Relaxed structures: Au8CuGe2

One point defect at a time was put into Au8CuGe2: Cu-on-Ge antisite; Cu interstitial; N interstitial. The perfect cell has 33 atoms. Its lattice was held, and the atoms relaxed.

Au8CuGe2 (C2/m), relaxed in r2SCAN:
{"group": "C2/m", "cell": {"a": 8.078, "b": 10.722, "c": 4.927, "beta": 115.59}, "sites": [["Au", "4g", 0, 0.2771, 0], ["Au", "4i", 0.2175, 0.5, 0.1346], ["Au", "8j", 0.1924, 0.3667, 0.6233], ["Cu", "2a", 0, 0, 0], ["Ge", "4h", 0, 0.1466, 0.5]]}

A neutral Cu-on-Ge antisite in Au8CuGe2 (C2/m), 33-atom cell, relaxed in r2SCAN:
33
Lattice="5.9393 0 4.4586 6.178 -5.3612 -4.4293 6.178 5.3612 -4.4293" pbc="T T T"
Ge 11.314 -1.574 -6.672
Ge 11.233 1.61 -6.566
Au 8.629 -1.415 -6.113
Au 8.498 1.43 -6.086
Au 12.717 -0.014 -5.006
Au 10.269 -2.965 -4.414
Au 6.178 -2.541 -4.429
Au 6.178 2.419 -4.429
Au 10.141 2.959 -4.352
Cu 6.178 5.32 -4.429
Cu 10.148 0.04 -4.261
Au 7.567 -0.054 -3.874
Au 15.741 0.051 -3.827
Au 7.863 -3.928 -2.705
Au 11.959 -1.443 -2.717
Au 11.822 1.425 -2.704
Au 7.88 3.914 -2.741
Ge 9.148 -1.427 -2.2
Cu 9.148 1.516 -2.2
Au 10.432 -3.928 -1.695
Au 6.336 -1.443 -1.683
Au 6.474 1.425 -1.696
Au 10.415 3.914 -1.659
Au 2.554 0.051 -0.573
Au 10.728 -0.054 -0.526
Cu 8.147 0.04 -0.139
Au 8.027 -2.965 0.014
Au 8.154 2.959 -0.048
Au 5.579 -0.014 0.607
Au 9.666 -1.415 1.713
Au 9.797 1.43 1.686
Ge 7.063 1.61 2.166
Ge 6.981 -1.574 2.272

A neutral Cu-on-Ge antisite in Au8CuGe2 (C2/m), 33-atom cell, relaxed in PBEsol:
33
Lattice="5.8878 0 4.4456 6.0855 -5.3186 -4.3643 6.0855 5.3186 -4.3643" pbc="T T T"
Ge 11.15 -1.51 -6.521
Ge 11.099 1.531 -6.47
Au 8.449 -1.419 -6.046
Au 12.677 -0.018 -4.834
Au 6.085 -2.477 -4.364
Au 6.085 2.415 -4.364
Cu 6.085 5.3 -4.364
Au 10.079 -2.884 -4.322
Cu 10.054 0.041 -4.284
Au 9.988 2.877 -4.288
Au 7.467 -0.024 -3.831
Au 15.483 0.028 -3.764
Au 3.809 1.425 -2.69
Au 7.762 3.863 -2.671
Au 7.743 -3.895 -2.649
Au 11.762 -1.436 -2.631
Au 11.666 1.421 -2.631
Ge 9.029 -1.379 -2.142
Cu 9.029 1.461 -2.142
Au 6.297 -1.436 -1.652
Au 6.392 1.421 -1.652
Au 10.315 -3.895 -1.634
Au 14.25 1.425 -1.593
Au 10.296 3.863 -1.612
Au 2.575 0.028 -0.519
Au 10.592 -0.024 -0.452
Au 7.98 -2.884 0.039
Cu 8.005 0.041 0.001
Au 8.07 2.877 0.005
Au 5.382 -0.018 0.551
Au 9.61 -1.419 1.763
Ge 6.909 -1.51 2.238
Ge 6.959 1.531 2.187

A neutral Cu interstitial in Au8CuGe2 (C2/m), 33-atom cell, relaxed in r2SCAN:
{"group": "P-1", "cell": {"a": 7.427, "b": 9.302, "c": 9.302, "alpha": 70.39, "beta": 75.8, "gamma": 75.8}, "sites": [["Au", "2i", 0.0267, 0.2645, 0.4275], ["Au", "2i", 0.0661, 0.4915, 0.8447], ["Au", "2i", 0.0911, 0.6947, 0.2729], ["Au", "2i", 0.144, 0.2111, 0.1356], ["Au", "2i", 0.2257, 0.955, 0.4454], ["Au", "2i", 0.232, 0.4632, 0.5441], ["Au", "2i", 0.2377, 0.1461, 0.8495], ["Au", "2i", 0.3212, 0.4152, 0.2332], ["Au", "2i", 0.3635, 0.9241, 0.1269], ["Au", "2i", 0.3979, 0.1619, 0.5129], ["Au", "2i", 0.4375, 0.3622, 0.8942], ["Au", "2i", 0.4518, 0.866, 0.794], ["Cu", "2i", 0.1091, 0.8748, 0.9795], ["Cu", "2i", 0.3276, 0.6722, 0.6686], ["Ge", "2i", 0.0625, 0.0204, 0.7099], ["Ge", "2i", 0.2688, 0.6173, 0.964], ["Ge", "2i", 0.4259, 0.6885, 0.3793]]}

A neutral Cu interstitial in Au8CuGe2 (C2/m), 33-atom cell, relaxed in PBEsol:
{"group": "P-1", "cell": {"a": 7.378, "b": 9.185, "c": 9.185, "alpha": 70.77, "beta": 75.97, "gamma": 75.97}, "sites": [["Au", "2i", 0.0284, 0.2663, 0.4289], ["Au", "2i", 0.0654, 0.4849, 0.8457], ["Au", "2i", 0.1113, 0.6979, 0.269], ["Au", "2i", 0.1361, 0.2162, 0.135], ["Au", "2i", 0.216, 0.4533, 0.5472], ["Au", "2i", 0.2248, 0.9549, 0.4327], ["Au", "2i", 0.2329, 0.1586, 0.8416], ["Au", "2i", 0.3327, 0.4099, 0.234], ["Au", "2i", 0.3614, 0.929, 0.1212], ["Au", "2i", 0.4024, 0.157, 0.5139], ["Au", "2i", 0.4389, 0.3564, 0.9043], ["Au", "2i", 0.4543, 0.8764, 0.7926], ["Cu", "2i", 0.1102, 0.8797, 0.9783], ["Cu", "2i", 0.3135, 0.6829, 0.669], ["Ge", "2i", 0.0742, 0.0142, 0.7046], ["Ge", "2i", 0.2675, 0.6195, 0.9645], ["Ge", "2i", 0.4323, 0.6734, 0.3826]]}

A neutral N interstitial in Au8CuGe2 (C2/m), 33-atom cell, relaxed in r2SCAN:
34
Lattice="5.9393 0 4.4586 6.178 -5.3612 -4.4293 6.178 5.3612 -4.4293" pbc="T T T"
Ge 11.202 -1.49 -6.268
Au 8.643 -1.278 -6.084
Au 12.632 0.265 -4.917
Au 10.704 2.59 -4.713
Au 6.536 -2.474 -4.576
Au 10.138 -3.025 -4.36
Cu 10.042 -0.073 -4.08
Au 7.45 0.425 -4.078
Au 16.032 -0.021 -3.813
Au 7.993 -4.049 -2.761
Au 3.986 -1.498 -2.72
Au 11.999 -1.375 -2.734
Au 7.494 3.924 -2.735
Ge 5.391 -3.766 -2.563
Ge 9.094 1.735 -2.579
Au 11.813 1.508 -2.425
Ge 9.315 -1.546 -2.14
Au 6.691 -1.37 -1.926
Au 14.528 1.503 -1.866
Au 10.133 4.012 -1.906
Au 6.1 1.411 -1.763
Au 10.559 -3.93 -1.7
N 8.163 1.368 -1.011
Au 2.854 -0.408 -0.361
Au 10.798 -0.103 -0.414
Au 8.267 -2.97 -0.085
Cu 8.191 -0.244 0.044
Au 11.493 2.688 0.141
Au 8.088 3.282 0.062
Au 5.574 -0.187 0.503
Au 9.467 1.308 1.891
Ge 6.946 1.585 2.031
Ge 7.13 -1.565 2.172
Cu 6.191 -0.052 4.021

A neutral N interstitial in Au8CuGe2 (C2/m), 33-atom cell, relaxed in PBEsol:
34
Lattice="5.8878 0 4.4456 6.0855 -5.3186 -4.3643 6.0855 5.3186 -4.3643" pbc="T T T"
Ge 11.026 -1.458 -6.298
Au 8.551 1.489 -6.114
Au 8.447 -1.324 -6.031
Au 12.509 0.2 -4.85
Au 6.343 -2.429 -4.459
Au 10.551 2.689 -4.541
Au 10 -2.975 -4.32
Cu 9.951 -0.081 -4.116
Au 7.369 0.304 -3.958
Au 15.673 -0.001 -3.766
Au 7.86 -3.973 -2.703
Au 3.903 -1.492 -2.696
Au 11.785 -1.426 -2.681
Au 7.491 3.894 -2.686
Ge 5.226 -3.796 -2.466
Ge 9.06 1.683 -2.538
Au 11.781 1.426 -2.416
Ge 9.131 -1.492 -2.112
Au 6.531 -1.381 -1.792
Au 10.09 3.969 -1.815
Au 6.092 1.442 -1.723
Au 10.388 -3.859 -1.64
N 8.11 1.311 -0.958
Au 2.791 -0.295 -0.41
Au 10.673 -0.076 -0.391
Au 8.081 -2.952 0.016
Cu 8.088 -0.273 0.1
Au 11.526 2.634 0.13
Au 7.954 3.196 0.056
Au 5.479 -0.072 0.533
Au 9.452 1.343 1.828
Ge 6.919 1.516 2.136
Ge 6.988 -1.548 2.244
Cu 6.065 0.018 4.13
